Rh2Cu3 (R-3m)

The starting structure is a calculated one from the Alexandria database (agm003288074).

Method
r2SCAN: meta-GGA DFT (our DFT code), gave the structure
HSE06: hybrid DFT (our DFT code), relaxed for itself
PBEsol: plane-wave DFT (our DFT code), relaxed for itself
PET-OMat-S: machine-learned potential, relaxed for itself

Computing times, on virtual CPUs of a shared AMD EPYC server
Method | k-points | One run
r2SCAN (our DFT code) | 15×15×15 | 2.5 min on 1 CPU
PBEsol (our DFT code) | 15×15×15 | 98 s on 1 CPU
OFR2 (VASP) | 15×15×15 | not given
r2SCAN+rVV10 (our DFT code) | 15×15×15 | 79 s on 1 CPU
HSE06 (our DFT code) | 12×12×12 | 70 s on 16 CPUs
HSEsol (our DFT code) | 12×12×12 | 49 s on 16 CPUs
PET-OMat-S | n/a | under 1 s on 1 CPU
One run is the wall time to compute the 5-atom cell from scratch, at fixed geometry with those k-points, plus any analysis of its bands, orbitals and charges, which differs between methods.

HSE06 tends to make a metal's bands too wide and its moments too large, so a GGA is often nearer to measurement. The density of states is a broadened average over interpolated bands, and can be 20% or more from the value at the Fermi level itself.

Structure
Trigonal, R-3m (No. 166, hexagonal axes), with a = 2.630 Å, c = 31.465 Å
Cu 3a (0, 0, 0), 6c (0, 0, 0.3969)
Rh 6c (0, 0, 0.2016)

Stability
At 0 K, PBEsol finds no imaginary vibration at the zone centre. In r2SCAN it is unstable against its elements.

Properties
Property | Method and value
Formation energy (eV/atom) | r2SCAN gives 0.044, HSE06 gives 0.036, PBEsol gives 0.049, PET-OMat-S gives 0.044
Volume per atom (Å³) | r2SCAN gives 12.57, HSE06 gives 12.75, PBEsol gives 12.40, PET-OMat-S gives 12.94
Bulk modulus (GPa) | r2SCAN gives 202, HSE06 gives 179, PBEsol gives 210, PET-OMat-S gives 176
Density of states at E_F (states/eV per atom) | r2SCAN gives 0.84, HSE06 gives 0.59, PBEsol gives 0.85
Shear modulus (GPa) | r2SCAN gives 89, HSE06 gives 82, PBEsol gives 94, PET-OMat-S gives 80
Debye temperature from elasticity (K) | r2SCAN gives 416, HSE06 gives 401, PBEsol gives 427, PET-OMat-S gives 397
Highest phonon at Γ (cm⁻¹) | HSE06 gives 239, PBEsol gives 259, PET-OMat-S gives 242

It has no band gap in r2SCAN, and the states at the Fermi level are mainly Rh d. It has none in HSE06 or HSEsol either.